Relaxed structures: IrIn6

In IrIn6, one In atom in 24 (site 1 of 3) was replaced by Mg, Ge or Cd. All runs used one cell of 28 atoms, in which the atoms and the lattice relaxed.

IrIn6 (P4/mmm), relaxed in PBEsol:
{"group": "P4/mmm", "cell": {"a": 4.569, "c": 7.91}, "sites": [["In", "1b", 0, 0, 0.5], ["In", "1d", 0.5, 0.5, 0.5], ["In", "4i", 0, 0.5, 0.194], ["Ir", "1a", 0, 0, 0]]}

IrIn6 (P4/mmm), relaxed in HSE06:
{"group": "P4/mmm", "cell": {"a": 4.615, "c": 7.934}, "sites": [["In", "1b", 0, 0, 0.5], ["In", "1d", 0.5, 0.5, 0.5], ["In", "4i", 0, 0.5, 0.1916], ["Ir", "1a", 0, 0, 0]]}

Mg substituting for In (site 1 of 3) in IrIn6 (P4/mmm), 1 in 24, relaxed in r2SCAN:
{"group": "I4/mmm", "cell": {"a": 9.205, "c": 15.698}, "sites": [["In", "2b", 0, 0, 0.5], ["In", "4c", 0, 0.5, 0], ["In", "8h", 0.2428, 0.2428, 0], ["In", "16n", 0, 0.2463, 0.1529], ["In", "16n", 0, 0.2523, 0.348], ["Ir", "4d", 0, 0.5, 0.25], ["Ir", "4e", 0, 0, 0.2551], ["Mg", "2a", 0, 0, 0]]}

Mg substituting for In (site 1 of 3) in IrIn6 (P4/mmm), 1 in 24, relaxed in PBEsol:
{"group": "I4/mmm", "cell": {"a": 9.157, "c": 15.573}, "sites": [["In", "2b", 0, 0, 0.5], ["In", "4c", 0, 0.5, 0], ["In", "8h", 0.2434, 0.2434, 0], ["In", "16n", 0, 0.2468, 0.1525], ["In", "16n", 0, 0.2521, 0.3489], ["Ir", "4d", 0, 0.5, 0.25], ["Ir", "4e", 0, 0, 0.2546], ["Mg", "2a", 0, 0, 0]]}

Mg substituting for In (site 1 of 3) in IrIn6 (P4/mmm), 1 in 24, relaxed in HSE06:
{"group": "I4/mmm", "cell": {"a": 9.234, "c": 15.658}, "sites": [["In", "2b", 0, 0, 0.5], ["In", "4c", 0, 0.5, 0], ["In", "8h", 0.2426, 0.2426, 0], ["In", "16n", 0, 0.2463, 0.1535], ["In", "16n", 0, 0.2522, 0.3475], ["Ir", "4d", 0, 0.5, 0.25], ["Ir", "4e", 0, 0, 0.2551], ["Mg", "2a", 0, 0, 0]]}

Ge substituting for In (site 1 of 3) in IrIn6 (P4/mmm), 1 in 24, relaxed in r2SCAN:
{"group": "I4mm", "cell": {"a": 9.443, "c": 14.838}, "sites": [["Ge", "2a", 0, 0, 0.1903], ["In", "2a", 0, 0, 0.7282], ["In", "4b", 0, 0.5, 0.2815], ["In", "8c", 0.2352, 0.2352, 0.2529], ["In", "8d", 0, 0.2263, 0.4075], ["In", "8d", 0, 0.229, 0.898], ["In", "8d", 0, 0.2718, 0.0982], ["In", "8d", 0, 0.2737, 0.6059], ["Ir", "2a", 0, 0, 0.02], ["Ir", "2a", 0, 0, 0.537], ["Ir", "4b", 0, 0.5, 0.4769]]}

Ge substituting for In (site 1 of 3) in IrIn6 (P4/mmm), 1 in 24, relaxed in PBEsol:
{"group": "I4mm", "cell": {"a": 9.382, "c": 14.686}, "sites": [["Ge", "2a", 0, 0, 0.1996], ["In", "2a", 0, 0, 0.7286], ["In", "4b", 0, 0.5, 0.2787], ["In", "8c", 0.2409, 0.2409, 0.2526], ["In", "8d", 0, 0.2276, 0.404], ["In", "8d", 0, 0.2296, 0.9001], ["In", "8d", 0, 0.2712, 0.6041], ["In", "8d", 0, 0.2717, 0.1011], ["Ir", "2a", 0, 0, 0.0237], ["Ir", "2a", 0, 0, 0.5309], ["Ir", "4b", 0, 0.5, 0.4775]]}

Ge substituting for In (site 1 of 3) in IrIn6 (P4/mmm), 1 in 24, relaxed in HSE06:
{"group": "I4mm", "cell": {"a": 9.455, "c": 14.79}, "sites": [["Ge", "2a", 0, 0, 0.1934], ["In", "2a", 0, 0, 0.728], ["In", "4b", 0, 0.5, 0.2808], ["In", "8c", 0.2375, 0.2375, 0.2527], ["In", "8d", 0, 0.2269, 0.4065], ["In", "8d", 0, 0.2292, 0.8995], ["In", "8d", 0, 0.2718, 0.0989], ["In", "8d", 0, 0.2726, 0.6046], ["Ir", "2a", 0, 0, 0.022], ["Ir", "2a", 0, 0, 0.5346], ["Ir", "4b", 0, 0.5, 0.4773]]}

Cd substituting for In (site 1 of 3) in IrIn6 (P4/mmm), 1 in 24, relaxed in r2SCAN:
{"group": "I4/mmm", "cell": {"a": 9.158, "c": 16.002}, "sites": [["Cd", "2a", 0, 0, 0], ["In", "2b", 0, 0, 0.5], ["In", "4c", 0, 0.5, 0], ["In", "8h", 0.2438, 0.2438, 0], ["In", "16n", 0, 0.2467, 0.1549], ["In", "16n", 0, 0.2526, 0.348], ["Ir", "4d", 0, 0.5, 0.25], ["Ir", "4e", 0, 0, 0.2552]]}

Cd substituting for In (site 1 of 3) in IrIn6 (P4/mmm), 1 in 24, relaxed in PBEsol:
{"group": "I4/mmm", "cell": {"a": 9.114, "c": 15.821}, "sites": [["Cd", "2a", 0, 0, 0], ["In", "2b", 0, 0, 0.5], ["In", "4c", 0, 0.5, 0], ["In", "8h", 0.243, 0.243, 0], ["In", "16n", 0, 0.2464, 0.1546], ["In", "16n", 0, 0.2529, 0.3493], ["Ir", "4d", 0, 0.5, 0.25], ["Ir", "4e", 0, 0, 0.256]]}

Cd substituting for In (site 1 of 3) in IrIn6 (P4/mmm), 1 in 24, relaxed in HSE06:
{"group": "I4/mmm", "cell": {"a": 9.209, "c": 15.868}, "sites": [["Cd", "2a", 0, 0, 0], ["In", "2b", 0, 0, 0.5], ["In", "4c", 0, 0.5, 0], ["In", "8h", 0.2434, 0.2434, 0], ["In", "16n", 0, 0.2465, 0.1554], ["In", "16n", 0, 0.2526, 0.3477], ["Ir", "4d", 0, 0.5, 0.25], ["Ir", "4e", 0, 0, 0.2556]]}
